Computed properties of MoTe2F (R-3m)

This crystal was built from CrTe2F (R-3m) by replacing Cr by Mo.

How was it computed?
We optimised the atoms and lattice with plane-wave PBEsol in VASP, keeping the symmetry. For comparison we relaxed it with the machine-learned potential PET-OMat-S and r2SCAN (VASP).

Computing times, on virtual CPUs of a shared AMD EPYC server
Method | k-points | One run
PBEsol (VASP) | 11×11×11 | not given
MS-B86bl (VASP) | 11×11×11 | not given
r2SCAN (VASP) | 11×11×11 | not given
PET-OMat-S | n/a | under 1 s on 1 CPU
PBEsol+DMFT (w2dynamics) | 12×12×12 | 12 min on 8 CPUs
One run is the wall time to compute the 4-atom cell from scratch, at fixed geometry with those k-points, plus any analysis of its bands, orbitals and charges, which differs between methods. DMFT's k-points and times are for primitive cells, which can have fewer atoms, and one run covers its bands and all the iterations of its loop.

The cell's proportions changed by 32% as it relaxed. The Fermi velocity is from interpolated bands, which at times puts it 10 to 20% too low. The density of states is a broadened average over interpolated bands, and can be 20% or more from the value at the Fermi level itself. A review of the runs doubts the volume per atom, density of states, mean Fermi velocity and formation energy from r2SCAN (VASP), as a missing or small moment may come from starting with too little spin, or none.

Where are the atoms?
data_MoTe2F
_symmetry_space_group_name_H-M 'R-3m'
_symmetry_Int_Tables_number 166
_cell_length_a 3.509
_cell_length_b 3.509
_cell_length_c 25.009
_cell_angle_alpha 90
_cell_angle_beta 90
_cell_angle_gamma 120
loop_
_atom_site_label
_atom_site_fract_x
_atom_site_fract_y
_atom_site_fract_z
F1 0 0 0.5
Mo1 0 0 0
Te1 0 0 0.4061

What does the calculation predict?
Property | Method and value
Formation energy (eV/atom) | PBEsol gives −0.434, r2SCAN gives −0.407
Volume per atom (Å³) | PBEsol gives 22.22, PET-OMat-S gives 22.87, r2SCAN gives 23.21
Density of states at E_F (states/eV per atom) | PBEsol gives 0.60, r2SCAN gives 0.56
Mean Fermi velocity (10⁵ m/s) | PBEsol gives 3.7, r2SCAN gives 3.9

It has no band gap in PBEsol, and the states at the Fermi level are mainly Mo d and Te p. Dynamical mean-field theory (PBEsol+DMFT in w2dynamics; U = 3.7 eV and J = 0.53 eV on Mo d; a static U of 12 eV on F p and 2 eV on Te p) describes the paramagnet at 600 K. Such results depend on U and J, and some true Mott insulators stay metals. The paramagnet is a Fermi liquid. It has a mass enhancement of 1.1 and no large unscreened d moment.

What is known of its stability?
At 0 K, PET-OMat-S finds it unstable against strain.